Relaxed structures: Zr4Co7Si6

The amount of Sn in Zr4Co7Si6 was varied, by putting it in place of one Si atom in cells of 34 and 17 atoms. In each cell the atoms and the lattice relaxed.

Sn substituting for Si in Zr4Co7Si6 (Im-3m), 8.33% Sn, relaxed in PBEsol (VASP):
{"group": "P4mm", "cell": {"a": 7.705, "c": 7.708}, "sites": [["Co", "1a", 0, 0, 0.0347], ["Co", "1b", 0.5, 0.5, 0.5097], ["Co", "2c", 0, 0.5, 0.246], ["Co", "2c", 0, 0.5, 0.7482], ["Co", "4e", 0, 0.2557, 0.4974], ["Co", "4f", 0.2494, 0.5, 0.0028], ["Si", "1a", 0, 0, 0.3363], ["Si", "1b", 0.5, 0.5, 0.1817], ["Si", "1b", 0.5, 0.5, 0.8394], ["Si", "4e", 0, 0.325, 0.9952], ["Si", "4f", 0.1737, 0.5, 0.4928], ["Sn", "1a", 0, 0, 0.7064], ["Zr", "4d", 0.2447, 0.2447, 0.2454], ["Zr", "4d", 0.2638, 0.2638, 0.7423]]}

Sn substituting for Si in Zr4Co7Si6 (Im-3m), 16.7% Sn, relaxed in PBEsol (VASP):
{"group": "I4mm", "cell": {"a": 7.754, "c": 7.753}, "sites": [["Co", "2a", 0, 0, 0.959], ["Co", "4b", 0, 0.5, 0.255], ["Co", "8d", 0, 0.2563, 0.5013], ["Si", "2a", 0, 0, 0.6528], ["Si", "8d", 0, 0.3271, 0.0102], ["Sn", "2a", 0, 0, 0.2895], ["Zr", "8c", 0.2332, 0.2332, 0.7607]]}

Sn substituting for Si in Zr4Co7Si6 (Im-3m), 16.7% Sn, relaxed in r2SCAN (VASP):
{"group": "I4mm", "cell": {"a": 7.801, "c": 7.782}, "sites": [["Co", "2a", 0, 0, 0.9586], ["Co", "4b", 0, 0.5, 0.2549], ["Co", "8d", 0, 0.2563, 0.5015], ["Si", "2a", 0, 0, 0.6519], ["Si", "8d", 0, 0.33, 0.0099], ["Sn", "2a", 0, 0, 0.2902], ["Zr", "8c", 0.2327, 0.2327, 0.761]]}
